Computed properties of Ag5Al4 (P-1)

The starting structure is a calculated one from the Alexandria database (agm003268414).

VASP relaxed the cell in r2SCAN, with PBE PAW potentials (Al, Ag), a 450 eV cutoff, Gaussian smearing of 0.1 eV. A copy was also relaxed with PBEsol (VASP) and the machine-learned potential SevenNet-0.

Computing times, on virtual CPUs of a shared Intel Xeon server
Method | k-points | One run
r2SCAN (VASP) | 8×8×5 | not given
r2SCAN (GPAW) | 8×8×5 | 7.1 min on 8 CPUs
PBEsol (VASP) | 8×8×5 | not given
v2-sregTM (VASP) | 8×8×5 | not given
SevenNet-0 | n/a | under 1 s on 1 CPU
One run is the wall time to compute the 9-atom cell from scratch, at fixed geometry with those k-points, plus any analysis of its bands, orbitals and charges, which differs between methods.

The density of states is a broadened average over interpolated bands, and can be 20% or more from the value at the Fermi level itself.

data_Ag5Al4
_symmetry_space_group_name_H-M 'P-1'
_symmetry_Int_Tables_number 2
_cell_length_a 5.014
_cell_length_b 5.016
_cell_length_c 6.954
_cell_angle_alpha 75.71
_cell_angle_beta 83.76
_cell_angle_gamma 60.61
loop_
_atom_site_label
_atom_site_fract_x
_atom_site_fract_y
_atom_site_fract_z
Al1 0.0028 0.2172 0.3278
Al2 0.3406 0.5547 0.3278
Ag1 0 0 0
Ag2 0.3182 0.1321 0.6529
Ag3 0.3297 0.3404 0.0016

At 0 K, SevenNet-0 finds no imaginary vibration in a supercell of 72 atoms.

Property | Method and value
Formation energy (eV/atom) | r2SCAN gives −0.032, PBEsol gives −0.089, SevenNet-0 gives −0.073
Volume per atom (Å³) | r2SCAN gives 16.40, PBEsol gives 16.14, SevenNet-0 gives 17.00
Bulk modulus (GPa) | SevenNet-0 gives 91
Density of states at E_F (states/eV per atom) | r2SCAN gives 0.20, PBEsol gives 0.21

It has no band gap in r2SCAN.